Ti3Ta3Ge4 (Amm2)

The starting structure is a calculated one from the Alexandria database (agm005683590).

Method
We optimised the atoms and lattice with plane-wave r2SCAN in VASP, keeping the symmetry. We then ran AM05 (VASP) on the result. For comparison we relaxed it with PBEsol (GPAW) and the machine-learned potential PET-OMat-S.

Computing times, on virtual CPUs of a shared Intel Xeon server
Method | k-points | One run
r2SCAN (VASP) | 9×5×5 | not given
r2SCAN (GPAW) | 9×5×5 | 3.2 min on 8 CPUs
PBEsol (GPAW) | 9×5×5 | 3.9 min on 2 CPUs
AM05 (VASP) | 9×5×5 | not given
r2SCAN+rVV10 (VASP) | 9×5×5 | not given
OFR2 (VASP) | 9×5×5 | not given
PET-OMat-S | n/a | under 1 s on 1 CPU
One run is the wall time to compute the 10-atom cell from scratch, at fixed geometry with those k-points, plus any analysis of its bands, orbitals and charges, which differs between methods.

The density of states is a broadened average over interpolated bands, and can be 20% or more from the value at the Fermi level itself.

Structure
data_Ti3Ta3Ge4
_symmetry_space_group_name_H-M 'Amm2'
_symmetry_Int_Tables_number 38
_cell_length_a 3.499
_cell_length_b 9.568
_cell_length_c 9.646
_cell_angle_alpha 90
_cell_angle_beta 90
_cell_angle_gamma 90
loop_
_atom_site_label
_atom_site_fract_x
_atom_site_fract_y
_atom_site_fract_z
Ti1 0 0 0.9996
Ti2 0 0.3303 0.1692
Ge1 0.5 0 0.802
Ge2 0.5 0 0.5427
Ge3 0.5 0.1328 0.1654
Ta1 0 0 0.34
Ta2 0.5 0.2483 0.4178

Stability
At 0 K, PET-OMat-S finds no imaginary vibration in a supercell of 80 atoms.

Properties
Property | Method and value
Formation energy (eV/atom) | r2SCAN gives −0.596, PBEsol gives −0.613, PET-OMat-S gives −0.546
Volume per atom (Å³) | r2SCAN gives 16.15, PBEsol gives 15.87, PET-OMat-S gives 16.39
Bulk modulus (GPa) | PET-OMat-S gives 162
Density of states within 0.4 eV of E_F (states/eV per atom) | r2SCAN gives 0.36, PBEsol gives 0.40, AM05 gives 0.40

It has no band gap in r2SCAN, and the states at the Fermi level are mainly Ti d and Ta d.